Ag2Mn3NbO8 (C2/m)

The starting structure is that of Li2Mn3SbO8 (C2/m), with Li replaced by Ag, and Sb replaced by Nb.

VASP relaxed the atoms and the lattice in PBE+U, with PBE PAW potentials (O, Mn_pv, Nb_pv, Ag), a 520 eV cutoff, Gaussian smearing of 0.05 eV, U = 3.9 eV on Mn d and 5×5×4 k-points along the computed cell's own vectors. r2SCAN was run once at that geometry, with no U, from the same starting spins. The spins are collinear and spin–orbit coupling is left out, so no moment has an orbital part. An atom's moment is the part within a sphere round it, so the atoms' moments needn't add up to the cell's. In a test, such moments on V to Ni lay typically 0.2 to 0.4 μB from measured ordered moments. In a test, a search of spin orders like the one below ended with antiparallel spins for three in four known antiferromagnets, and with parallel ones for seven in eight ferromagnets.

Computing times, on virtual CPUs of a shared Intel Xeon server
Method | k-points | Work | Runs | Total CPU time
PBE+U (VASP) | 5×5×4 | 1 cell of 14 atoms, relaxed | 9 | 2.4 h
r2SCAN (VASP) | 5×5×4 | 1 cell of 14 atoms, fixed geometry | 1 | 32 min
A total includes any relaxation, mostly from another method's geometry, and further runs for band edges, spin states, other properties or references, whose cells and meshes can differ.

A machine-learned potential finds that the relaxed structure, once disturbed, distorts and gains about 30 meV per atom or more. In a metal, r2SCAN tends to overstate moments. The PBE+U formation energy is against the pure elements, each relaxed by the same method but with no U on Mn. It includes the fitted corrections of Wang et al. (2021) that the Materials Project uses: −0.687 eV for each O and −1.668 eV for each Mn. In a test on known compounds, such values lay typically 0.05 eV per atom from measured enthalpies, and over 0.18 in one case of ten. It doesn't show whether the crystal is stable against other compounds.

The crystal is monoclinic (C2/m). Its 14-atom cell in extended XYZ format, in Å:
14
Lattice="5.1866 -3.2951 -0.0006 5.1866 3.2951 -0.0006 -3.6824 0 5.278" pbc="T T T"
O 4.929 0 4.414
O 1.762 0 0.863
O 6.983 0 1.437
O 4.092 -1.921 1.256
O 4.092 1.921 1.256
O 2.599 -1.921 4.02
O 2.599 1.921 4.02
O -0.292 0 3.84
Mn 2.593 -1.648 0
Mn 2.593 1.648 0
Mn 0 0 0
Nb -1.841 0 2.639
Ag 4.839 0 2.162
Ag 1.852 0 3.115

Spin moments in μB, in the same order of atoms:
PBE+U: −0.01 −0.01 0.03 −0.06 −0.06 −0.06 −0.06 0.03 3.99 3.99 −3.97 0.08 −0.02 −0.02
r2SCAN: 0.00 0.00 0.06 −0.05 −0.05 −0.05 −0.05 0.06 3.82 3.82 −3.77 0.09 −0.01 −0.01

Net spin moment of the 14-atom cell: PBE+U gives 3.98 μB, r2SCAN gives 4.00 μB
Formation energy: PBE+U gives −1.823 eV/atom
Volume: PBE+U gives 12.89 Å³ per atom

In PBE+U the state given has antiparallel spins that don't cancel, and no gap or one of under 0.1 eV. Its spins started with sizes of 5 μB on Mn. The crystal was first relaxed from a start with parallel spins, and two other patterns of signs were then tried at that geometry. The lower lay 11 meV per atom of Mn below the first state, so it was relaxed in its turn and is the one given. The first had parallel spins, with a net moment of 12.00 μB for this cell. An order that wasn't tried may lie lower. The relaxation kept the symmetry of the atoms and their starting spins. Any distortions of under 0.02 Å were then averaged out.